Orthorhombic Tm5Ni6In11 from first principles

The starting structure is that of Pr5Ni6In11 (Cmmm), with Pr replaced by Tm.

Method
VASP relaxed the atoms and the lattice in PBE, with PBE PAW potentials (Ni_pv, In_d, Tm_3), a 520 eV cutoff, Gaussian smearing of 0.1 eV and 3×3×6 k-points along the computed cell's own vectors. The spins are collinear and spin–orbit coupling is left out, so no moment has an orbital part. An atom's moment is the part within a sphere round it, so the atoms' moments needn't add up to the cell's.

Computing times, on virtual CPUs of a shared server
Method | k-points | Work | Runs | Total CPU time
PBE (VASP) | 3×3×6 | 1 cell of 22 atoms, relaxed | 5 | 10 h
A total includes any relaxation, mostly from another method's geometry, and further runs for band edges, spin states, other properties or references, whose cells and meshes can differ.

The 4f electrons of Tm are frozen in the core, as in Tm³⁺, so no computed moment includes theirs. By Hund's rules the free ion has 7 μB, from spin and orbit together, and a crystal's field can lower that. The PBE formation energy is against the pure elements, each relaxed by the same method, and has no fitted corrections. In a test on known compounds, such values lay typically 0.05 eV per atom from measured enthalpies, and over 0.18 in one case of ten. It doesn't show whether the crystal is stable against other compounds.

Results
Net spin moment of the 22-atom cell, without the 4f electrons of Tm: PBE gives 0.00 μB
Formation energy: PBE gives −0.382 eV/atom
Volume: PBE gives 20.41 Å³ per atom

In PBE the state given has no atom with a moment of 0.1 μB or more, and no gap or one of under 0.1 eV. Its spins started with sizes of 1.5 μB on Ni. The crystal was first relaxed from a start with parallel spins, and two other patterns of signs were then tried at that geometry. Both ended with much the same moments as the first. An order that wasn't tried may lie lower. The relaxation kept the symmetry of the atoms and their starting spins. Any distortions of under 0.02 Å were then averaged out.

Structure
The crystal is orthorhombic, Cmmm (No. 65), with a = 14.397 Å, b = 14.628 Å, c = 4.265 Å. These and the sites are of the conventional cell, and the computed one has 22 atoms.

Element | Site | Position | Spin moment in PBE, without the 4f electrons of Tm (μB)
Ni | 4h | 0.1018, 0, 1/2 | 0.00
Ni | 8p | 0.3650, 0.0838, 0 | 0.00
In | 4i | 0, 0.3015, 0 | 0.00
In | 4h | 0.2809, 0, 1/2 | 0.00
In | 8q | 0.1592, 0.3033, 1/2 | 0.00
In | 4j | 0, 0.1554, 1/2 | 0.00
In | 2a | 0, 0, 0 | 0.00
Tm | 8p | 0.1763, 0.1302, 0 | 0.00
Tm | 2c | 0, 1/2, 1/2 | 0.00